SnGe3SSe3 (Pmm2)

The starting structure is that of GeSe (Fm-3m), with 1/4 of the Ge replaced by Sn and 1/4 of the Se replaced by S in one ordered arrangement.

Structure relaxed by PBEsol in the program GPAW. Relaxed separately: the machine-learned potential PET-OMat-S.

Computing times, on virtual CPUs of a shared server
Method | k-points | One run
PBEsol (GPAW) | 7×5×3 | 82 s on 2 CPUs
r2SCAN (VASP) | 7×5×3 | not given
PET-OMat-S | n/a | under 1 s on 1 CPU
One run is the wall time to compute the 8-atom cell from scratch, at fixed geometry with those k-points, plus any analysis of its bands, orbitals and charges, which differs between methods.

A machine-learned potential finds that this structure, once disturbed, distorts and gains at least 14 meV per atom. The formation energy's elemental references include the S8 molecule.

Orthorhombic, Pmm2 (No. 25), with a = 3.931 Å, b = 5.636 Å, c = 8.063 Å
S 1c (1/2, 0, 0.754)
Ge 1a (0, 0, 0.003), 1d (1/2, 1/2, 0.767), 1d (1/2, 1/2, 0.260)
Se 1b (0, 1/2, 0.985), 1b (0, 1/2, 0.482), 1c (1/2, 0, 0.227)
Sn 1a (0, 0, 0.521)

Sn has 2 S at 2.72 and 4 Se at 2.84 to 3.08 Å.

At 0 K, PET-OMat-S finds it unstable, with imaginary vibration at the zone centre (down to 132i cm⁻¹).

Property | PBEsol | PET-OMat-S
Formation energy (eV/atom) | −0.291 | −0.259
Volume per atom (Å³) | 22.33 | 24.23

It has no band gap in PBEsol.